Hexagonal Mo3Ir3Ge2Si from first principles

This crystal was built from Ti3Co3Ge2Si (P-6; itself made from TiCoGe by substitution) by replacing Ti by Mo, then replacing Co by Ir.

Method
We optimised the atoms and lattice with plane-wave PBEsol in GPAW, keeping the symmetry. We then ran LAK (VASP) on the result. For comparison we relaxed it with the machine-learned potential PET-OMat-S.

Computing times, on virtual CPUs of a shared server
Method | k-points | One run
PBEsol (GPAW) | 6×6×9 | 2.3 min on 4 CPUs
LAK (VASP) | 6×6×9 | not given
PET-OMat-S | n/a | under 1 s on 1 CPU
One run is the wall time to compute the 9-atom cell from scratch, at fixed geometry with those k-points, plus any analysis of its bands, orbitals and charges, which differs between methods.

The density of states is a broadened average over interpolated bands, and can be 20% or more from the value at the Fermi level itself.

Properties
Property | Method and value
Formation energy (eV/atom) | PBEsol gives −0.249, PET-OMat-S gives −0.197
Volume per atom (Å³) | PBEsol gives 14.60, PET-OMat-S gives 15.02
Bulk modulus (GPa) | PET-OMat-S gives 232
Density of states at E_F (states/eV per atom) | PBEsol gives 0.93, LAK gives 0.82

It has no band gap in PBEsol, and the states at the Fermi level are mainly Mo d and Ir d.

Stability
At 0 K, PET-OMat-S finds no imaginary vibration in a supercell of 72 atoms.

Structure
{"space_group": "P-6 (No. 174)", "abc_angstrom": [6.236, 6.236, 3.901], "angles": [90, 90, 120], "sites": [["Si", "1e", 0.6667, 0.3333, 0], ["Mo", "3k", 0.5873, 0.0075, 0.5], ["Ir", "3j", 0.2624, 0.0068, 0], ["Ge", "1c", 0.3333, 0.6667, 0], ["Ge", "1b", 0, 0, 0.5]]}